Relaxed structures: CoGe2

Films of CoGe2 with (101) faces were cut to different thicknesses. Each has the bulk's composition, and bare surfaces. The in-plane lattice was held at the bulk's, and all atoms relaxed.

The (101) surface of CoGe2 (I4/mcm), 3.8 Å film, relaxed in r2SCAN:
6
Lattice="4.7567 -0.0014 0 -1.3307 4.5668 0 0 0 15.5626" pbc="T T F"
Ge 2.979 2.939 6.607
Co 0.553 3.054 6.87
Ge 0.923 0.694 7.102
Ge 1.735 4.448 8.46
Co 2.104 2.088 8.692
Ge -0.322 2.204 8.956

The (101) surface of CoGe2 (I4/mcm), 3.8 Å film, relaxed in PBEsol:
6
Lattice="4.742 0 0 -1.3253 4.5531 0 0 0 15.5626" pbc="T T F"
Ge 2.963 2.866 6.58
Co 0.544 3.05 6.877
Ge 0.887 0.68 7.128
Ge 1.764 4.448 8.435
Co 2.107 2.078 8.685
Ge -0.313 2.262 8.983

The (101) surface of CoGe2 (I4/mcm), 5.6 Å film, relaxed in r2SCAN:
9
Lattice="4.7567 -0.0014 0 -1.3307 4.5668 0 0 0 17.4438" pbc="T T F"
Ge 2.9 2.789 6.575
Co 0.472 3.018 6.996
Ge 0.753 0.63 7.062
Ge 1.837 4.545 8.243
Co 1.951 2.015 8.722
Ge -0.345 2.614 9.201
Ge 0.955 0.478 10.382
Co 3.327 0.876 10.447
Ge 2.428 3.143 10.869

The (101) surface of CoGe2 (I4/mcm), 5.6 Å film, relaxed in PBEsol:
9
Lattice="4.742 0 0 -1.3253 4.5531 0 0 0 17.4438" pbc="T T F"
Ge 2.911 2.722 6.579
Co 0.486 3.018 6.998
Ge 0.749 0.627 7.084
Ge 1.857 4.535 8.252
Co 1.953 2.02 8.722
Ge -0.348 2.63 9.192
Ge 0.952 0.475 10.36
Co 3.321 0.89 10.445
Ge 2.359 3.136 10.865

The (101) surface of CoGe2 (I4/mcm), 7.5 Å film, relaxed in r2SCAN:
12
Lattice="4.7567 -0.0014 0 -1.3307 4.5668 0 0 0 19.325" pbc="T T F"
Ge 2.96 2.916 6.582
Co 0.561 3.118 6.948
Ge 0.873 0.765 6.983
Ge 3.216 0.068 8.254
Co 1.958 2.124 8.829
Ge -0.382 2.742 9.078
Ge 0.942 0.406 10.247
Co 3.359 1.023 10.496
Ge 2.1 3.079 11.071
Ge -0.313 2.383 12.342
Co -0.001 0.03 12.377
Ge 2.357 0.23 12.743

The (101) surface of CoGe2 (I4/mcm), 7.5 Å film, relaxed in PBEsol:
12
Lattice="4.742 0 0 -1.3253 4.5531 0 0 0 19.325" pbc="T T F"
Ge 2.95 2.806 6.587
Ge 0.844 0.734 7.023
Co 0.561 3.097 6.958
Ge 3.226 0.054 8.265
Co 1.96 2.114 8.823
Ge -0.38 2.732 9.087
Ge 0.939 0.407 10.238
Co 3.341 1.025 10.502
Ge 2.075 3.085 11.06
Ge -0.285 2.405 12.302
Co -0.002 0.042 12.367
Ge 2.351 0.333 12.738

The (101) surface of CoGe2 (I4/mcm), 9.4 Å film, relaxed in r2SCAN:
15
Lattice="4.7567 -0.0014 0 -1.3307 4.5668 0 0 0 21.2063" pbc="T T F"
Ge 2.939 2.849 6.557
Co 0.534 3.028 6.926
Ge 0.834 0.673 6.991
Ge 1.86 4.562 8.266
Co 1.939 2.037 8.789
Ge -0.437 2.663 9.049
Ge 0.897 0.359 10.234
Co 3.273 1.008 10.603
Ge 1.983 3.112 10.972
Ge -0.188 2.476 12.158
Co 4.634 0.014 12.417
Ge 2.324 0.646 12.94
Ge 2.302 3.139 14.215
Co -0.109 3.511 14.28
Ge 0.377 1.203 14.65

The (101) surface of CoGe2 (I4/mcm), 9.4 Å film, relaxed in PBEsol:
15
Lattice="4.742 0 0 -1.3253 4.5531 0 0 0 21.2063" pbc="T T F"
Ge 2.94 2.762 6.563
Co 0.546 3.02 6.938
Ge 0.82 0.658 7.03
Ge 1.883 4.548 8.28
Co 1.949 2.038 8.793
Ge -0.422 2.663 9.058
Ge 0.906 0.37 10.237
Co 3.273 1.019 10.603
Ge 1.986 3.118 10.969
Ge -0.183 2.484 12.148
Co 4.622 0.032 12.414
Ge 2.308 0.67 12.926
Ge 2.287 3.115 14.176
Co -0.111 3.512 14.268
Ge 0.298 1.186 14.643
